Ga4Al2N3AsP2 (R3)

Ga4Al2N3AsP2 was built from Ga4Al2N3P3 (R3; itself made from GaN by substitution) by replacing 33.3% of the P by As in an ordered pattern.

r2SCAN: meta-GGA DFT (VASP), gave the structure
PBEsol: plane-wave DFT (VASP), relaxed for itself
SevenNet-l3i5: machine-learned potential, relaxed for itself

Computing times, on virtual CPUs of a shared Intel Xeon server
Method | k-points | One run
r2SCAN (VASP) | 7×7×7 | 2.9 min on 8 CPUs
PBEsol (VASP) | 7×7×7 | 4 min on 2 CPUs
MS1 (VASP) | 7×7×7 | 4.7 min on 4 CPUs
HSE06 (VASP) | 6×6×6 | 43 min on 16 CPUs
SevenNet-l3i5 | n/a | under 1 s on 1 CPU
One run is the wall time to compute the 12-atom cell from scratch, at fixed geometry with those k-points, plus any analysis of its bands, orbitals and charges, which differs between methods. HSE06 (VASP) takes its exact exchange from every second k-point along each axis.

The formation energy's elemental references include orthorhombic P. The density of states is a broadened average over interpolated bands, and can be 20% or more from the value at the Fermi level itself.

Property | r2SCAN | PBEsol | SevenNet-l3i5
Formation energy (eV/atom) | −0.475 | −0.390 | −0.344
Volume per atom (Å³) | 15.62 | 15.55 | 15.96
Bulk modulus (GPa) | n/a | n/a | 77
Density of states within 0.4 eV of E_F (states/eV per atom) | 0.07 | 0.09 | n/a

It has no band gap in r2SCAN. It has none in HSE06 either.

At 0 K, SevenNet-l3i5 finds no imaginary vibration at the zone centre.

The crystal is trigonal (R3). Its primitive cell in fractional coordinates:
a, b, c = 6.836, 6.836, 6.836 Å; α, β, γ = 52.74°, 52.74°, 52.74°
N 0.6926 0.0439 0.3852
N 0.0439 0.3852 0.6926
N 0.3852 0.6926 0.0439
Al 0.6823 0.6823 0.6823
Al 0.3455 0.3455 0.3455
As 0.8759 0.8759 0.8759
P 0.2087 0.2087 0.2087
P 0.5464 0.5464 0.5464
Ga 0.8149 0.1654 0.4771
Ga 0.1654 0.4771 0.8149
Ga 0.012 0.012 0.012
Ga 0.4771 0.8149 0.1654